Relaxed structures: Ta7Ni

Hydrostatic pressure was applied to Ta7Ni. The atoms and the lattice relaxed at each pressure.

Ta7Ni (I4/mmm), relaxed in MS-PBEl (VASP):
{"group": "I4/mmm", "cell": {"a": 4.548, "c": 13.05}, "sites": [["Ni", "2b", 0, 0, 0.5], ["Ta", "2a", 0, 0, 0], ["Ta", "4e", 0, 0, 0.2466], ["Ta", "8g", 0, 0.5, 0.1221]]}

Ta7Ni (I4/mmm), at 1.5 GPa, relaxed in r2SCAN (VASP):
{"group": "I4/mmm", "cell": {"a": 4.551, "c": 13.167}, "sites": [["Ni", "2b", 0, 0, 0.5], ["Ta", "2a", 0, 0, 0], ["Ta", "4e", 0, 0, 0.2464], ["Ta", "8g", 0, 0.5, 0.1215]]}

Ta7Ni (I4/mmm), at 1.5 GPa, relaxed in PBEsol (VASP):
{"group": "I4/mmm", "cell": {"a": 4.532, "c": 12.997}, "sites": [["Ni", "2b", 0, 0, 0.5], ["Ta", "2a", 0, 0, 0], ["Ta", "4e", 0, 0, 0.2468], ["Ta", "8g", 0, 0.5, 0.1219]]}

Ta7Ni (I4/mmm), at 1.5 GPa, relaxed in MS-PBEl (VASP):
{"group": "I4/mmm", "cell": {"a": 4.538, "c": 13.013}, "sites": [["Ni", "2b", 0, 0, 0.5], ["Ta", "2a", 0, 0, 0], ["Ta", "4e", 0, 0, 0.2466], ["Ta", "8g", 0, 0.5, 0.1221]]}

Ta7Ni (I4/mmm), at 3 GPa, relaxed in r2SCAN (VASP):
{"group": "I4/mmm", "cell": {"a": 4.542, "c": 13.131}, "sites": [["Ni", "2b", 0, 0, 0.5], ["Ta", "2a", 0, 0, 0], ["Ta", "4e", 0, 0, 0.2465], ["Ta", "8g", 0, 0.5, 0.1214]]}

Ta7Ni (I4/mmm), at 3 GPa, relaxed in PBEsol (VASP):
{"group": "I4/mmm", "cell": {"a": 4.523, "c": 12.963}, "sites": [["Ni", "2b", 0, 0, 0.5], ["Ta", "2a", 0, 0, 0], ["Ta", "4e", 0, 0, 0.2469], ["Ta", "8g", 0, 0.5, 0.1218]]}

Ta7Ni (I4/mmm), at 3 GPa, relaxed in MS-PBEl (VASP):
{"group": "I4/mmm", "cell": {"a": 4.528, "c": 12.978}, "sites": [["Ni", "2b", 0, 0, 0.5], ["Ta", "2a", 0, 0, 0], ["Ta", "4e", 0, 0, 0.2467], ["Ta", "8g", 0, 0.5, 0.122]]}

Ta7Ni (I4/mmm), at 4.5 GPa, relaxed in r2SCAN (VASP):
{"group": "I4/mmm", "cell": {"a": 4.532, "c": 13.095}, "sites": [["Ni", "2b", 0, 0, 0.5], ["Ta", "2a", 0, 0, 0], ["Ta", "4e", 0, 0, 0.2466], ["Ta", "8g", 0, 0.5, 0.1214]]}

Ta7Ni (I4/mmm), at 4.5 GPa, relaxed in PBEsol (VASP):
{"group": "I4/mmm", "cell": {"a": 4.513, "c": 12.931}, "sites": [["Ni", "2b", 0, 0, 0.5], ["Ta", "2a", 0, 0, 0], ["Ta", "4e", 0, 0, 0.247], ["Ta", "8g", 0, 0.5, 0.1218]]}

Ta7Ni (I4/mmm), at 4.5 GPa, relaxed in MS-PBEl (VASP):
{"group": "I4/mmm", "cell": {"a": 4.519, "c": 12.943}, "sites": [["Ni", "2b", 0, 0, 0.5], ["Ta", "2a", 0, 0, 0], ["Ta", "4e", 0, 0, 0.2468], ["Ta", "8g", 0, 0.5, 0.122]]}
